Relaxed structures: BaRh2As2

The amount of Pt in BaRh2As2 was varied, by putting it in place of one Rh atom in cells of 25 and 10 atoms. In each cell the atoms and the lattice relaxed.

BaRh2As2 (I4/mmm), relaxed in PBE (Quantum ESPRESSO):
{"group": "I4/mmm", "cell": {"a": 4.092, "c": 13.012}, "sites": [["As", "4e", 0, 0, 0.3566], ["Ba", "2a", 0, 0, 0], ["Rh", "4d", 0, 0.5, 0.25]]}

Pt substituting for Rh in BaRh2As2 (I4/mmm), 10% Pt, relaxed in r2SCAN (VASP):
{"group": "I-4", "cell": {"a": 9.084, "c": 13.018}, "sites": [["As", "4e", 0, 0, 0.355], ["As", "8g", 0.1003, 0.7, 0.8549], ["As", "8g", 0.1029, 0.7056, 0.1422], ["Ba", "2a", 0, 0, 0], ["Ba", "8g", 0.0986, 0.6998, 0.499], ["Pt", "2c", 0, 0.5, 0.25], ["Rh", "2d", 0, 0.5, 0.75], ["Rh", "8g", 0.0988, 0.2002, 0.7495], ["Rh", "8g", 0.0997, 0.2011, 0.2501]]}

Pt substituting for Rh in BaRh2As2 (I4/mmm), 10% Pt, relaxed in PBEsol (VASP):
{"group": "I-4", "cell": {"a": 8.993, "c": 12.812}, "sites": [["As", "4e", 0, 0, 0.3577], ["As", "8g", 0.1003, 0.7, 0.8575], ["As", "8g", 0.1027, 0.7058, 0.1394], ["Ba", "2a", 0, 0, 0], ["Ba", "8g", 0.0985, 0.6999, 0.4992], ["Pt", "2c", 0, 0.5, 0.25], ["Rh", "2d", 0, 0.5, 0.75], ["Rh", "8g", 0.0988, 0.2, 0.7495], ["Rh", "8g", 0.0998, 0.2014, 0.2502]]}

Pt substituting for Rh in BaRh2As2 (I4/mmm), 25% Pt, relaxed in r2SCAN (VASP) (doubtful):
10
Lattice="-4.0824 4.0824 0 -4.085 -4.085 0 2.0425 2.0425 6.4858" pbc="T T T"
Ba -4.097 0.012 0
Ba -4.069 4.069 0
As -2.083 -2.041 1.857
As -2 2.039 1.857
Rh -2.042 -0.001 3.243
Pt -4.083 2.041 3.243
Rh 0.001 2.042 3.243
Rh -2.041 4.083 3.243
As -4.082 -0.042 4.629
As -0.002 0.041 4.629

Pt substituting for Rh in BaRh2As2 (I4/mmm), 25% Pt, relaxed in PBEsol (VASP):
10
Lattice="-4.0354 4.0354 0 -4.0333 -4.0333 0 2.0167 2.0167 6.4025" pbc="T T T"
Ba -4.049 0.015 0
Ba -4.021 4.021 0
As -2.062 -2.014 1.794
As -1.973 2.015 1.794
Rh -2.017 0.001 3.201
Pt -4.035 2.018 3.201
Rh -0.001 2.017 3.201
Rh -2.018 4.035 3.201
As -4.032 -0.044 4.608
As -0.002 0.045 4.608

Pt substituting for Rh in BaRh2As2 (I4/mmm), 25% Pt, relaxed in PBE (Quantum ESPRESSO):
10
Lattice="-4.1248 4.1248 0 -4.1196 -4.1196 0 2.0598 2.0598 6.4757" pbc="T T T"
Ba -4.136 0.016 0
Ba -4.111 4.111 0
As -2.102 -2.057 1.835
As -2.021 2.06 1.835
Rh -2.061 0.001 3.238
Pt -4.124 2.064 3.238
Rh -0.001 2.061 3.238
Rh -2.064 4.124 3.238
As -4.12 -0.039 4.64
As -0.003 0.042 4.64
